Relaxed structures: LaRu2P2

In LaRu2P2, every La atom was replaced by Y or Ba. Each began in the structure of LaRu2P2, and the atoms and the lattice relaxed within its symmetry.

LaRu2P2 (I4/mmm), relaxed in PBE (VASP):
{"group": "I4/mmm", "cell": {"a": 4.047, "c": 10.864}, "sites": [["La", "2a", 0, 0, 0], ["P", "4e", 0, 0, 0.3571], ["Ru", "4d", 0, 0.5, 0.25]]}

LaRu2P2 (I4/mmm), relaxed in RPBE (GPAW):
{"group": "I4/mmm", "cell": {"a": 4.066, "c": 11.035}, "sites": [["La", "2a", 0, 0, 0], ["P", "4e", 0, 0, 0.3564], ["Ru", "4d", 0, 0.5, 0.25]]}

LaRu2P2 (I4/mmm), relaxed in LAK (VASP):
{"group": "I4/mmm", "cell": {"a": 4.057, "c": 11.18}, "sites": [["La", "2a", 0, 0, 0], ["P", "4e", 0, 0, 0.3533], ["Ru", "4d", 0, 0.5, 0.25]]}

LaRu2P2 (I4/mmm), relaxed in AM05 (SIESTA):
{"group": "I4/mmm", "cell": {"a": 4.032, "c": 10.482}, "sites": [["La", "2a", 0, 0, 0], ["P", "4e", 0, 0, 0.3614], ["Ru", "4d", 0, 0.5, 0.25]]}

BaRu2P2 (I4/mmm), relaxed in RPBE (GPAW):
{"group": "I4/mmm", "cell": {"a": 4.085, "c": 12.418}, "sites": [["Ba", "2a", 0, 0, 0], ["P", "4e", 0, 0, 0.3427], ["Ru", "4d", 0, 0.5, 0.25]]}

BaRu2P2 (I4/mmm), relaxed in LAK (VASP):
{"group": "I4/mmm", "cell": {"a": 4.076, "c": 12.429}, "sites": [["Ba", "2a", 0, 0, 0], ["P", "4e", 0, 0, 0.3414], ["Ru", "4d", 0, 0.5, 0.25]]}

BaRu2P2 (I4/mmm), relaxed in AM05 (SIESTA):
{"group": "I4/mmm", "cell": {"a": 4.029, "c": 11.905}, "sites": [["Ba", "2a", 0, 0, 0], ["P", "4e", 0, 0, 0.346], ["Ru", "4d", 0, 0.5, 0.25]]}
